Relaxed structures: Cs3Y3N2

In Cs3Y3N2, one N atom in 6 was replaced by C, O or S. All runs used one cell of 24 atoms, in which the atoms and the lattice relaxed.

Cs3Y3N2 (P-62m), relaxed in PBE (Quantum ESPRESSO):
{"group": "P-62m", "cell": {"a": 7.037, "c": 7.42}, "sites": [["Cs", "3g", 0, 0.3153, 0.5], ["N", "2e", 0, 0, 0.1837], ["Y", "3f", 0, 0.745, 0]]}

C substituting for N in Cs3Y3N2 (P-62m), 1 in 6, relaxed in PBE (Quantum ESPRESSO):
{"group": "R3m", "cell": {"a": 12.23, "c": 22.288}, "sites": [["C", "3a", 0, 0, 0.896], ["Cs", "9b", 0.1051, 0.2101, 0.3356], ["Cs", "9b", 0.1058, 0.2116, 0.0005], ["Cs", "9b", 0.106, 0.212, 0.6642], ["N", "3a", 0, 0, 0.1073], ["N", "3a", 0, 0, 0.2294], ["N", "3a", 0, 0, 0.4393], ["N", "3a", 0, 0, 0.5616], ["N", "3a", 0, 0, 0.7686], ["Y", "9b", 0.169, 0.0845, 0.1681], ["Y", "9b", 0.1694, 0.0847, 0.5005], ["Y", "9b", 0.1695, 0.0848, 0.8304]]}

O substituting for N in Cs3Y3N2 (P-62m), 1 in 6, relaxed in PBE (Quantum ESPRESSO):
{"group": "R3m", "cell": {"a": 12.07, "c": 22.31}, "sites": [["Cs", "9b", 0.1049, 0.2098, 0.6663], ["Cs", "9b", 0.1056, 0.2112, 0.3317], ["Cs", "9b", 0.1057, 0.2115, 0.0027], ["N", "3a", 0, 0, 0.1051], ["N", "3a", 0, 0, 0.2275], ["N", "3a", 0, 0, 0.4375], ["N", "3a", 0, 0, 0.56], ["N", "3a", 0, 0, 0.7768], ["O", "3a", 0, 0, 0.8952], ["Y", "9b", 0.1717, 0.0859, 0.4986], ["Y", "9b", 0.1723, 0.0862, 0.1666], ["Y", "9b", 0.1754, 0.0877, 0.8334]]}

S substituting for N in Cs3Y3N2 (P-62m), 1 in 6, relaxed in PBE (Quantum ESPRESSO):
{"group": "R3m", "cell": {"a": 12.019, "c": 22.942}, "sites": [["Cs", "9b", 0.1052, 0.2103, 0.3311], ["Cs", "9b", 0.1091, 0.2181, 0.6529], ["Cs", "9b", 0.11, 0.2199, 0.0181], ["N", "3a", 0, 0, 0.1116], ["N", "3a", 0, 0, 0.2304], ["N", "3a", 0, 0, 0.4359], ["N", "3a", 0, 0, 0.5558], ["N", "3a", 0, 0, 0.7785], ["S", "3a", 0, 0, 0.9107], ["Y", "9b", 0.1721, 0.086, 0.4958], ["Y", "9b", 0.1733, 0.0867, 0.1715], ["Y", "9b", 0.1861, 0.093, 0.8229]]}
